Relaxed structures from a DFT study of S on Se's site in MoSe2 (P63/mmc)

They can include metastable forms and reference structures, such as a clean host or a free molecule. Learned potentials proposed many of the starting structures, and made any amorphous part.

A periodic cell (Mo18SSe35), relaxed in r2SCAN+rVV10:
54
Lattice="9.916 0 0 4.958 8.5875 0 0 0 13.0926" pbc="T T T"
Se 1.657 0.952 1.614
Se 4.961 0.953 1.616
Se 8.265 0.952 1.615
Se 3.308 3.816 1.616
Se 6.614 3.815 1.616
Se 9.919 3.816 1.615
Se 4.96 6.678 1.615
Se 8.267 6.678 1.616
Se 11.572 6.678 1.616
Mo 3.303 1.901 3.273
Mo 6.609 1.902 3.273
Mo 9.914 1.902 3.27
Mo 4.956 4.764 3.273
Mo 8.262 4.764 3.273
Mo 11.566 4.764 3.273
Mo 6.609 7.627 3.273
Mo 9.914 7.627 3.272
Mo 13.219 7.628 3.273
Se 1.654 0.953 4.93
Se 4.961 0.952 4.93
Se 8.269 0.954 4.93
Se 3.308 3.814 4.93
Se 6.614 3.814 4.93
Se 9.919 3.812 4.93
Se 4.962 6.678 4.93
Se 8.267 6.677 4.93
Se 11.572 6.678 4.93
Se 4.957 4.767 8.15
Se 9.915 7.63 8.144
Se 3.291 1.904 8.152
Se 6.622 1.904 8.152
Se 8.272 4.754 8.152
Se 11.56 4.755 8.152
Se 6.603 7.644 8.152
Se 13.226 7.641 8.152
S 9.914 1.903 8.324
Mo 1.633 0.969 9.817
Mo 4.962 0.953 9.804
Mo 8.288 0.966 9.816
Mo 3.31 3.818 9.808
Mo 6.616 3.817 9.808
Mo 9.921 3.788 9.816
Mo 4.963 6.68 9.808
Mo 8.269 6.68 9.802
Mo 11.571 6.681 9.803
Se 3.304 1.904 11.463
Se 6.61 1.903 11.463
Se 9.913 1.902 11.51
Se 4.958 4.767 11.465
Se 8.265 4.766 11.463
Se 11.567 4.766 11.463
Se 6.611 7.63 11.463
Se 9.915 7.628 11.461
Se 13.219 7.629 11.463

A periodic cell (Mo38SSe75), relaxed in r2SCAN+rVV10:
114
Lattice="-11.5687 -8.5875 0 -13.2214 5.725 0 -6.6107 0 -13.0926" pbc="T T T"
Se -16.527 -7.634 -11.48
Se -24.79 -4.771 -11.479
Se -21.484 -4.772 -11.479
Se -18.179 -4.771 -11.48
Se -14.875 -4.772 -11.479
Se -26.444 -1.909 -11.48
Se -23.138 -1.909 -11.48
Se -19.832 -1.91 -11.48
Se -16.527 -1.91 -11.479
Se -13.222 -1.909 -11.48
Se -9.916 -1.909 -11.479
Se -24.791 0.953 -11.48
Se -21.485 0.953 -11.48
Se -18.18 0.954 -11.48
Se -14.875 0.953 -11.478
Se -11.568 0.953 -11.478
Se -8.264 0.953 -11.48
Se -19.833 3.817 -11.479
Se -16.528 3.816 -11.479
Mo -18.179 -6.679 -9.821
Mo -14.875 -6.68 -9.819
Mo -26.443 -3.817 -9.819
Mo -23.137 -3.817 -9.819
Mo -19.831 -3.818 -9.819
Mo -16.528 -3.818 -9.819
Mo -13.222 -3.817 -9.82
Mo -24.79 -0.955 -9.82
Mo -21.484 -0.955 -9.82
Mo -18.179 -0.954 -9.82
Mo -14.874 -0.955 -9.819
Mo -11.569 -0.955 -9.819
Mo -8.263 -0.953 -9.819
Mo -23.137 1.908 -9.82
Mo -19.832 1.909 -9.82
Mo -16.527 1.909 -9.819
Mo -13.221 1.908 -9.819
Mo -9.914 1.908 -9.818
Mo -18.18 4.772 -9.819
Se -16.53 -7.632 -8.157
Se -21.484 -4.772 -8.159
Se -18.179 -4.775 -8.157
Se -14.875 -4.772 -8.159
Se -11.569 -4.772 -8.16
Se -26.443 -1.909 -8.16
Se -23.137 -1.909 -8.16
Se -19.832 -1.909 -8.16
Se -16.528 -1.909 -8.16
Se -13.222 -1.91 -8.16
Se -9.916 -1.909 -8.16
Se -21.485 0.953 -8.16
Se -18.18 0.954 -8.16
Se -14.874 0.953 -8.16
Se -11.568 0.954 -8.159
Se -8.26 0.955 -8.157
Se -19.832 3.817 -8.16
Se -16.527 3.817 -8.159
Se -13.221 3.816 -8.16
Se -14.894 -6.679 -4.938
Se -11.573 -6.679 -4.943
Se -23.136 -3.819 -4.943
Se -19.823 -3.833 -4.939
Se -16.538 -3.833 -4.939
Se -13.225 -3.818 -4.943
Se -9.915 -3.813 -4.943
Se -21.484 -0.957 -4.944
Se -18.181 -0.957 -4.945
Se -14.877 -0.957 -4.944
Se -11.567 -0.953 -4.944
Se -8.255 -0.937 -4.939
Se -4.967 -0.937 -4.939
Se -19.832 1.912 -4.943
Se -16.529 1.912 -4.944
Se -13.219 1.908 -4.944
Se -9.898 1.907 -4.939
Se -14.877 4.772 -4.944
S -18.18 -6.68 -4.771
Mo -13.228 -7.633 -3.284
Mo -21.484 -4.773 -3.28
Mo -18.181 -4.799 -3.27
Mo -14.877 -4.772 -3.28
Mo -11.57 -4.77 -3.285
Mo -8.263 -4.771 -3.285
Mo -23.139 -1.91 -3.285
Mo -19.831 -1.914 -3.284
Mo -16.531 -1.913 -3.285
Mo -13.222 -1.909 -3.285
Mo -9.914 -1.904 -3.284
Mo -6.612 -1.906 -3.28
Mo -18.181 0.954 -3.285
Mo -14.875 0.954 -3.286
Mo -11.564 0.954 -3.284
Mo -8.239 0.969 -3.27
Mo -4.983 0.968 -3.27
Mo -16.53 3.821 -3.284
Mo -13.222 3.816 -3.284
Se -14.877 -6.678 -1.62
Se -11.571 -6.678 -1.625
Se -23.139 -3.816 -1.623
Se -19.832 -3.818 -1.62
Se -16.528 -3.818 -1.62
Se -13.22 -3.815 -1.623
Se -9.915 -3.815 -1.626
Se -6.611 -3.818 -1.623
Se -21.485 -0.956 -1.626
Se -18.18 -0.955 -1.625
Se -14.876 -0.955 -1.626
Se -11.568 -0.953 -1.624
Se -8.263 -0.952 -1.62
Se -4.96 -0.952 -1.62
Se -16.528 1.91 -1.626
Se -13.221 1.908 -1.626
Se -9.914 1.909 -1.62
Se -6.611 1.909 -1.575
Se -14.876 4.772 -1.624

A periodic cell (Mo18SSe35), relaxed in HSE06:
54
Lattice="9.916 0 0 4.958 8.5875 0 0 0 13.0926" pbc="T T T"
Se 1.656 0.951 1.636
Se 4.96 0.952 1.637
Se 8.264 0.951 1.636
Se 3.307 3.815 1.637
Se 6.612 3.814 1.637
Se 9.918 3.815 1.636
Se 4.959 6.677 1.637
Se 8.265 6.676 1.637
Se 11.571 6.677 1.637
Mo 3.303 1.902 3.273
Mo 6.609 1.902 3.273
Mo 9.914 1.902 3.27
Mo 4.956 4.765 3.273
Mo 8.262 4.764 3.273
Mo 11.566 4.764 3.273
Mo 6.609 7.628 3.273
Mo 9.914 7.627 3.272
Mo 13.219 7.628 3.273
Se 1.653 0.952 4.908
Se 4.96 0.951 4.908
Se 8.268 0.953 4.909
Se 3.307 3.813 4.909
Se 6.613 3.813 4.909
Se 9.918 3.811 4.909
Se 4.96 6.677 4.908
Se 8.265 6.676 4.908
Se 11.57 6.677 4.909
Se 3.292 1.905 8.174
Se 6.623 1.905 8.173
Se 4.959 4.768 8.171
Se 8.273 4.755 8.173
Se 11.562 4.756 8.174
Se 6.605 7.645 8.174
Se 9.916 7.631 8.165
Se 13.228 7.642 8.173
S 9.916 1.904 8.345
Mo 1.633 0.969 9.817
Mo 4.962 0.953 9.804
Mo 8.288 0.966 9.816
Mo 3.309 3.817 9.808
Mo 6.616 3.817 9.808
Mo 9.921 3.788 9.816
Mo 4.963 6.68 9.808
Mo 8.269 6.68 9.802
Mo 11.571 6.68 9.803
Se 3.306 1.905 11.441
Se 6.611 1.904 11.441
Se 4.959 4.768 11.444
Se 8.266 4.767 11.441
Se 11.568 4.767 11.441
Se 6.612 7.631 11.441
Se 9.917 7.629 11.44
Se 13.22 7.63 11.441
Se 9.915 1.903 11.488

A periodic cell (Mo18SSe35), relaxed in DD-RSH-CAM:
54
Lattice="9.916 0 0 4.958 8.5875 0 0 0 13.0926" pbc="T T T"
Se 1.656 0.951 1.635
Se 4.96 0.952 1.636
Se 8.264 0.952 1.635
Se 3.307 3.815 1.637
Se 6.612 3.815 1.637
Se 9.918 3.816 1.635
Se 4.959 6.677 1.636
Se 8.265 6.677 1.636
Se 11.571 6.677 1.637
Mo 3.303 1.901 3.273
Mo 6.609 1.902 3.273
Mo 9.914 1.902 3.27
Mo 4.956 4.764 3.273
Mo 8.262 4.764 3.273
Mo 11.566 4.764 3.273
Mo 6.609 7.627 3.273
Mo 9.914 7.627 3.272
Mo 13.219 7.628 3.273
Se 1.653 0.952 4.909
Se 4.96 0.951 4.909
Se 8.268 0.953 4.909
Se 3.307 3.813 4.909
Se 6.613 3.814 4.909
Se 9.918 3.811 4.909
Se 4.961 6.677 4.909
Se 8.265 6.676 4.909
Se 11.57 6.677 4.909
Se 3.292 1.905 8.173
Se 6.623 1.905 8.172
Se 4.958 4.768 8.17
Se 8.273 4.755 8.173
Se 11.561 4.756 8.173
Se 6.604 7.645 8.173
Se 9.916 7.631 8.165
Se 13.228 7.642 8.172
S 9.915 1.903 8.344
Mo 1.633 0.969 9.817
Mo 4.962 0.953 9.804
Mo 8.288 0.966 9.816
Mo 3.31 3.817 9.808
Mo 6.616 3.817 9.808
Mo 9.921 3.788 9.816
Mo 4.963 6.68 9.808
Mo 8.269 6.68 9.802
Mo 11.571 6.681 9.803
Se 3.305 1.905 11.442
Se 6.611 1.904 11.442
Se 4.959 4.768 11.445
Se 8.266 4.767 11.442
Se 11.568 4.767 11.442
Se 6.612 7.63 11.442
Se 9.916 7.629 11.44
Se 13.22 7.63 11.442
Se 9.914 1.903 11.489
